Relaxed structures: BaCaTi2O6

Biaxial strain was applied to BaCaTi2O6 in the (001) plane. Positive strain is tensile. The atoms and the rest of the lattice relaxed, so that the only stress is the imposed one.

BaCaTi2O6 (Fm-3m), -2.4% biaxial strain in the (001) plane, relaxed in PBEsol (VASP):
{"group": "I4/mmm", "cell": {"a": 5.41, "c": 7.969}, "sites": [["Ba", "2b", 0, 0, 0.5], ["Ca", "2a", 0, 0, 0], ["O", "4c", 0, 0.5, 0], ["O", "8f", 0.25, 0.25, 0.25], ["Ti", "4d", 0, 0.5, 0.25]]}

BaCaTi2O6 (Fm-3m), -1.2% biaxial strain in the (001) plane, relaxed in PBEsol (VASP):
{"group": "I4/mmm", "cell": {"a": 5.477, "c": 7.902}, "sites": [["Ba", "2b", 0, 0, 0.5], ["Ca", "2a", 0, 0, 0], ["O", "4c", 0, 0.5, 0], ["O", "8f", 0.25, 0.25, 0.25], ["Ti", "4d", 0, 0.5, 0.25]]}

BaCaTi2O6 (Fm-3m), +1.2% biaxial strain in the (001) plane, relaxed in PBEsol (VASP):
{"group": "I4/mmm", "cell": {"a": 5.61, "c": 7.781}, "sites": [["Ba", "2b", 0, 0, 0.5], ["Ca", "2a", 0, 0, 0], ["O", "4c", 0, 0.5, 0], ["O", "8f", 0.25, 0.25, 0.25], ["Ti", "4d", 0, 0.5, 0.25]]}

BaCaTi2O6 (Fm-3m), +2.4% biaxial strain in the (001) plane, relaxed in PBEsol (VASP):
{"group": "I4/mmm", "cell": {"a": 5.676, "c": 7.729}, "sites": [["Ba", "2b", 0, 0, 0.5], ["Ca", "2a", 0, 0, 0], ["O", "4c", 0, 0.5, 0], ["O", "8f", 0.25, 0.25, 0.25], ["Ti", "4d", 0, 0.5, 0.25]]}

BaCaTi2O6 (Fm-3m), +2.4% biaxial strain in the (001) plane, other dimensions held, relaxed in PBEsol (VASP):
{"group": "I4/mmm", "cell": {"a": 5.676, "c": 7.839}, "sites": [["Ba", "2b", 0, 0, 0.5], ["Ca", "2a", 0, 0, 0], ["O", "4c", 0, 0.5, 0], ["O", "8f", 0.25, 0.25, 0.25], ["Ti", "4d", 0, 0.5, 0.25]]}
